Relaxed structures: HfZrN2

Films of HfZrN2 with (001) faces were cut to different thicknesses. Each has the bulk's composition, and bare surfaces. Indices refer to the conventional cell of the ordered crystal (Pmmn). On the hexagonal axes of the simpler crystal in which Zr and Hf aren't told apart, (001) is of the type {10-10}. The in-plane lattice was held at the bulk's, and all atoms relaxed.

The (001) surface of HfZrN2 (Pmmn), 5.5 Å film, relaxed in PBE:
8
Lattice="3.1755 0 0 0 5.4736 0 0 0 17.5867" pbc="T T F"
Zr 2.382 1.368 6.762
N 0.794 0.008 7.405
N 0.794 2.729 7.405
Hf 2.382 4.105 8.213
Hf 0.794 1.368 9.374
N 2.382 2.745 10.182
N 2.382 5.465 10.182
Zr 0.794 4.105 10.825

The (001) surface of HfZrN2 (Pmmn), 11.0 Å film, relaxed in PBE:
16
Lattice="3.1755 0 0 0 5.4736 0 0 0 23.0897" pbc="T T F"
Zr 2.382 1.368 6.719
N 0.794 2.739 7.417
N 0.794 5.472 7.417
Hf 2.382 4.105 8.246
Hf 0.794 1.368 9.272
N 2.382 2.744 10.147
N 2.382 5.467 10.147
Zr 0.794 4.105 11.065
Zr 2.382 1.368 12.024
N 0.794 0.007 12.943
N 0.794 2.73 12.943
Hf 2.382 4.105 13.817
Hf 0.794 1.368 14.843
N 2.382 0.002 15.673
N 2.382 2.735 15.673
Zr 0.794 4.105 16.371

The (001) surface of HfZrN2 (Pmmn), 16.5 Å film, relaxed in PBE:
24
Lattice="3.1755 0 0 0 5.4736 0 0 0 28.5926" pbc="T T F"
Zr 2.382 1.368 6.72
N 0.794 2.739 7.42
N 0.794 5.472 7.42
Hf 2.382 4.105 8.248
Hf 0.794 1.368 9.273
N 2.382 2.746 10.147
N 2.382 5.464 10.147
Zr 0.794 4.105 11.073
Zr 2.382 1.368 12.008
N 0.794 2.742 12.949
N 0.794 5.468 12.949
Hf 2.382 4.105 13.836
Hf 0.794 1.368 14.757
N 2.382 0.005 15.643
N 2.382 2.732 15.643
Zr 0.794 4.105 16.585
Zr 2.382 1.368 17.52
N 0.794 0.009 18.445
N 0.794 2.728 18.445
Hf 2.382 4.105 19.32
Hf 0.794 1.368 20.345
N 2.382 0.002 21.173
N 2.382 2.735 21.173
Zr 0.794 4.105 21.873
